Relaxed structures: InGaAlAs3

One point defect at a time was put into InGaAlAs3: Ga vacancy; Li interstitial. The perfect cell has 30 atoms. Its lattice was held, and the atoms relaxed.

A neutral Ga vacancy in InGaAlAs3 (Imm2), 30-atom cell, spin-polarized, relaxed in PBE (VASP):
29
Lattice="8.3164 -4.1643 0 -4.1582 -8.3286 0 -6.2373 -2.0821 -8.8414" pbc="T T T"
As -2.079 -12.493 -7.554
As -6.259 -8.328 -7.527
As -2.102 -8.342 -7.545
As -6.215 -4.151 -7.545
As -2.057 -4.165 -7.527
In 0 -8.329 -5.925
In -0.008 -12.593 -5.837
In -4.171 -8.413 -5.837
In -4.146 -4.08 -5.837
In 0.008 -4.064 -5.837
As 0.004 -10.416 -4.294
As -4.158 -6.246 -4.284
As -0.004 -6.241 -4.294
As -4.356 -10.414 -4.057
As 4.356 -6.243 -4.057
Ga -2.124 -10.416 -2.956
Ga 2.124 -6.241 -2.956
Ga 2.079 -10.415 -2.855
Ga -2.079 -6.242 -2.855
As -2.069 -8.354 -1.48
As 2.069 -8.304 -1.48
As 2.079 -4.164 -1.493
As 6.217 -4.203 -1.545
As -2.059 -4.126 -1.545
Al -4.183 -8.342 -0.125
Al 0 -8.329 -0.068
Al 4.183 -8.315 -0.125
Al 4.153 -4.18 -0.103
Al 0.005 -4.148 -0.103

A neutral Li interstitial in InGaAlAs3 (Imm2), 30-atom cell, relaxed in PBE (VASP):
31
Lattice="8.3164 -4.1643 0 -4.1582 -8.3286 0 -6.2373 -2.0821 -8.8414" pbc="T T T"
Al -2.146 -6.179 -8.832
As -6.304 -4.097 -7.553
As -2.17 -12.424 -7.543
As -6.281 -8.263 -7.543
As -2.165 -8.279 -7.522
As -2.128 -4.079 -7.522
In -0.067 -12.426 -5.961
In -4.232 -8.261 -5.877
In -0.069 -8.209 -5.936
In -4.224 -4.15 -5.936
In -0.06 -4.098 -5.877
As -4.225 -10.344 -4.263
As -0.068 -10.305 -4.3
As -4.219 -6.178 -4.259
As -0.073 -6.18 -4.259
As 4.092 -6.217 -4.3
Ga -2.166 -10.305 -2.87
Ga 2.03 -10.307 -2.874
Ga -2.146 -6.179 -2.87
Ga 1.994 -6.216 -2.874
Li 4.091 -4.097 -2.934
Ga -2.127 -2.053 -2.87
As -2.143 -8.248 -1.451
As -2.149 -4.11 -1.451
As 2.012 -8.261 -1.438
As 2.01 -4.096 -1.434
As 6.172 -4.098 -1.434
Al 4.114 -12.42 -0.058
Al -0.069 -8.259 -0.066
Al 4.093 -8.264 -0.066
Al -0.09 -4.103 -0.058
